Relaxed structures: NiFe

The outermost plane of Fe on both faces of a (101) film of NiFe was replaced by Al, Mn or Ru. The film has 10 atoms in its cell. They relaxed, at the in-plane lattice that an earlier step gave it.

A (101) film of NiFe, about 10 Å thick ({111} on the underlying cubic axes), spin-polarized, relaxed in PBEsol:
10
Lattice="4.3088 0 0 0 2.4663 0 0 0 21.0924" pbc="T T F"
Fe 2.946 0 6.517
Ni 0.789 1.233 6.536
Fe 1.48 0 8.517
Ni 3.631 1.233 8.518
Fe 0.074 0 10.546
Ni 2.228 1.233 10.546
Fe 2.976 0 12.576
Ni 0.826 1.233 12.575
Fe 1.51 0 14.576
Ni 3.667 1.233 14.557

A (101) film of NiFe, about 10 Å thick ({111} on the underlying cubic axes), with Al for the outermost Fe, spin-polarized, relaxed in PBEsol:
10
Lattice="4.3088 0 0 0 2.4663 0 0 0 21.0589" pbc="T T F"
Al 3.045 0 6.368
Ni 0.885 1.233 6.518
Fe 1.477 0 8.527
Ni 3.636 1.233 8.506
Fe 0.074 0 10.529
Ni 2.228 1.233 10.529
Fe 2.979 0 12.532
Ni 0.82 1.233 12.552
Ni 3.571 1.233 14.541
Al 1.411 0 14.691

A (101) film of NiFe, about 10 Å thick ({111} on the underlying cubic axes), with Mn for the outermost Fe, spin-polarized, relaxed in PBEsol:
10
Lattice="4.3088 0 0 0 2.4663 0 0 0 21.0589" pbc="T T F"
Mn 3.139 0 6.375
Ni 0.979 1.233 6.518
Fe 1.476 0 8.529
Ni 3.628 1.233 8.481
Fe 0.074 0 10.529
Ni 2.228 1.233 10.529
Fe 2.98 0 12.53
Ni 0.828 1.233 12.578
Ni 3.477 1.233 14.541
Mn 1.317 0 14.684

A (101) film of NiFe, about 10 Å thick ({111} on the underlying cubic axes), with Ru for the outermost Fe, spin-polarized, relaxed in PBEsol:
10
Lattice="4.3088 0 0 0 2.4663 0 0 0 21.0589" pbc="T T F"
Ru 2.888 0 6.426
Ni 0.745 1.233 6.482
Fe 1.491 0 8.481
Ni 3.647 1.233 8.513
Fe 0.074 0 10.529
Ni 2.228 1.233 10.529
Ni 0.809 1.233 12.546
Fe 2.965 0 12.577
Ru 1.568 0 14.633
Ni 3.711 1.233 14.577
